Crystal record: LaSc2Ga2N5 (R-3m)

This crystal was modelled from YSc2Ga2N5 (R-3m; itself made from ScN by substitution) by replacing Y by La.

How was it computed?
Our DFT code relaxed the cell in r2SCAN, with our DFT code's soft PAW datasets, plane waves to 500 eV, Gaussian smearing of 0.02 eV. A copy was also relaxed with PBEsol (VASP) and the machine-learned potential PET-OMAD-S.

Computing times, on virtual CPUs of a shared AMD EPYC server
Method | k-points | One run
r2SCAN (our DFT code) | 9×9×9 | 60 s on 1 CPU
PBEsol (VASP) | 9×9×9 | not given
HSE06 (our DFT code) | 5×5×5 | 31 s on 2 CPUs
DD-r2SCANH (our DFT code) | 5×5×5 | 39 s on 2 CPUs
G0W0@r2SCAN (VASP) | 4×4×4 | not given
PET-OMAD-S | n/a | under 1 s on 1 CPU
One run is the wall time to compute the 10-atom cell from scratch, at fixed geometry with those k-points, plus any analysis of its bands, orbitals and charges, which differs between methods. One run of DD-r2SCANH (our DFT code) leaves out the run for its permittivity.

A machine-learned potential finds that this structure, once disturbed, distorts and gains at least 13 meV per atom.

Where are the atoms?
{"space_group": "R-3m (No. 166, hexagonal axes)", "abc_angstrom": [3.239, 3.239, 38.906], "angles": [90, 90, 120], "sites": [["N", "6c", 0, 0, 0.2085], ["N", "6c", 0, 0, 0.3987], ["N", "3a", 0, 0, 0], ["Sc", "6c", 0, 0, 0.3001], ["Ga", "6c", 0, 0, 0.0956], ["La", "3b", 0, 0, 0.5]]}

What does the calculation predict?
Property | Method and value
Band gap (eV) | r2SCAN gives 0.64, PBEsol gives 0.33
Formation energy (eV/atom) | r2SCAN gives −1.084, PBEsol gives −1.052, PET-OMAD-S gives −1.045
Volume per atom (Å³) | r2SCAN gives 11.78, PBEsol gives 11.63, PET-OMAD-S gives 11.59
Bulk modulus (GPa) | PBEsol gives 186, PET-OMAD-S gives 192

In r2SCAN the gap is indirect; the valence edge is mainly N p; the conduction edge is mainly La d. The hybrid DD-r2SCANH in our DFT code disagrees on the band gap, giving 1.19 eV. The hybrid HSE06 in our DFT code disagrees on the band gap, giving 1.10 eV.

What is known of its stability?
At 0 K, PBEsol finds a vibration that is very soft or unstable.